Computed properties of Bi2PbSnO6 (Pmm2)

Bi2PbSnO6 was derived from Sc2PbSnO6 (Pmm2; itself made from BiFeO3 by substitution) by replacing Sc by Bi.

Structure relaxed by PBEsol in the program VASP. Also run on that structure: the hybrid PBE0 (VASP). Relaxed separately: the machine-learned potential SevenNet-l3i5.

Computing times, on virtual CPUs of a shared server
Method | k-points | One run
PBEsol (VASP) | 9×4×5 | 93 s on 4 CPUs
LAK (VASP) | 9×4×5 | 3.6 min on 8 CPUs
PBE0 (VASP) | 5×2×3 | 7.2 min on 12 CPUs
SevenNet-l3i5 | n/a | under 1 s on 1 CPU
One run is the wall time to compute the 10-atom cell from scratch, at fixed geometry with those k-points, plus any analysis of its bands, orbitals and charges, which differs between methods.

A machine-learned potential finds that this structure, once disturbed, distorts and gains at least 85 meV per atom. The PBE0 k-mesh misses a band edge, which was reached by a step of 0.14 eV along the PBEsol bands. Spin-orbit coupling is left out of the properties listed below, though the crystal holds Bi and Pb.

The crystal is orthorhombic (Pmm2). Its primitive cell in POSCAR format:
Bi2PbSnO6
1.0
3.7555 0 0
0 7.6645 0
0 0 5.8009
O Bi Sn Pb
6 2 1 1
Direct
0 0 0.206
0 0.238 0.7006
0.5 0 0.6937
0 0.5 0.0433
0 0.762 0.7006
0.5 0.5 0.6988
0.5 0.2751 0.9325
0.5 0.7249 0.9325
0 0 0.5399
0 0.5 0.4683

Sn has 5 O at 1.94 to 2.08 Å; Bi has 6 O at 2.19 to 2.63 Å; Pb has 5 O at 2.31 to 2.47 Å.

At 0 K, SevenNet-l3i5 finds it unstable, with imaginary vibration at the zone centre (down to 160i cm⁻¹).

Band gap (eV): PBEsol gives 0.65, PBE0 gives 2.46
Formation energy (eV/atom): PBEsol gives −1.209, SevenNet-l3i5 gives −1.147
Volume per atom (Å³): PBEsol gives 16.70, SevenNet-l3i5 gives 17.43
Harmonic-mean electron mass (m_e): PBEsol gives 0.569
Harmonic-mean hole mass (m_e): PBEsol gives 1.04

In PBEsol the gap is indirect; the valence edge is mainly O p.